Relaxed structures: Ca3AsSb

A uniaxial stress strained Ca3AsSb along [110]. Positive strain is tensile. Indices refer to the conventional cell of the ordered crystal (Pm-3m). The atoms and the rest of the lattice relaxed, so that the only stress is the imposed one.

Ca3AsSb (Pm-3m), -2.4% uniaxial strain along [110], relaxed in PBEsol (VASP):
{"group": "Cmmm", "cell": {"a": 7.487, "b": 7.772, "c": 5.428}, "sites": [["As", "2d", 0, 0, 0.5], ["Ca", "2a", 0, 0, 0], ["Ca", "4f", 0.25, 0.25, 0.5], ["Sb", "2b", 0, 0.5, 0]]}

Ca3AsSb (Pm-3m), -1.2% uniaxial strain along [110], relaxed in PBEsol (VASP):
{"group": "Cmmm", "cell": {"a": 7.579, "b": 7.721, "c": 5.426}, "sites": [["As", "2d", 0, 0, 0.5], ["Ca", "2a", 0, 0, 0], ["Ca", "4f", 0.25, 0.25, 0.5], ["Sb", "2b", 0, 0.5, 0]]}

Ca3AsSb (Pm-3m), +1.2% uniaxial strain along [110], relaxed in PBEsol (VASP):
{"group": "Cmmm", "cell": {"a": 7.622, "b": 7.763, "c": 5.423}, "sites": [["As", "2d", 0, 0, 0.5], ["Ca", "2a", 0, 0, 0], ["Ca", "4f", 0.25, 0.25, 0.5], ["Sb", "2b", 0, 0.5, 0]]}

Ca3AsSb (Pm-3m), +2.4% uniaxial strain along [110], relaxed in PBEsol (VASP):
{"group": "Cmmm", "cell": {"a": 7.575, "b": 7.855, "c": 5.422}, "sites": [["As", "2d", 0, 0, 0.5], ["Ca", "2a", 0, 0, 0], ["Ca", "4f", 0.25, 0.25, 0.5], ["Sb", "2b", 0, 0.5, 0]]}

Ca3AsSb (Pm-3m), +2.4% uniaxial strain along [110], other dimensions held, relaxed in PBEsol (VASP):
{"group": "Cmmm", "cell": {"a": 7.671, "b": 7.855, "c": 5.424}, "sites": [["As", "2d", 0, 0, 0.5], ["Ca", "2a", 0, 0, 0], ["Ca", "4f", 0.25, 0.25, 0.5], ["Sb", "2b", 0, 0.5, 0]]}
